Crystal record: Co3Al2Fe (P-3m1)

This crystal was built from CoFe (Pm-3m) by replacing 66.7% of the Fe by Al in an ordered pattern.

Structure relaxed by PBEsol in the program GPAW. Also run on that structure: MS2 (VASP). Relaxed separately: the machine-learned potential PET-OMat-S.

Computing times, on virtual CPUs of a shared server
Method | k-points | One run
PBEsol (GPAW) | 12×12×8 | 4 min on 8 CPUs
MS2 (VASP) | 12×12×8 | not given
PET-OMat-S | n/a | under 1 s on 1 CPU
One run is the wall time to compute the 6-atom cell from scratch, at fixed geometry with those k-points, plus any analysis of its bands, orbitals and charges, which differs between methods.

The density of states is a broadened average over interpolated bands, and can be 20% or more from the value at the Fermi level itself. The spins were started parallel, and another order may lie lower.

The crystal is trigonal (P-3m1). Its primitive cell in fractional coordinates:
a, b, c = 3.987, 3.987, 4.904 Å; α, β, γ = 90°, 90°, 60°
Al 0 0 0.0032
Al 0.6667 0.6667 0.6634
Fe 0.3333 0.3333 0.3333
Co 0.6667 0.6667 0.1703
Co 0 0 0.4963
Co 0.3333 0.3333 0.8333

Formation energy (eV/atom): PBEsol gives −0.421, PET-OMat-S gives −0.429
Spin moment per atom (μB): PBEsol gives 0.83, MS2 gives 0.84
Volume per atom (Å³): PBEsol gives 11.25, PET-OMat-S gives 11.57
Bulk modulus (GPa): PET-OMat-S gives 181
Density of states within 0.4 eV of E_F (states/eV per atom): PBEsol gives 0.45, MS2 gives 0.31

It has no band gap in PBEsol, and the states at the Fermi level are mainly Co d. The force field EAM disagrees on the volume per atom, giving 12.40 Å³.

At 0 K, PET-OMat-S finds no imaginary vibration in a supercell of 48 atoms. Its PBEsol energy of mixing from CoFe and CoAl in the Pm-3m structure is −5 meV/atom.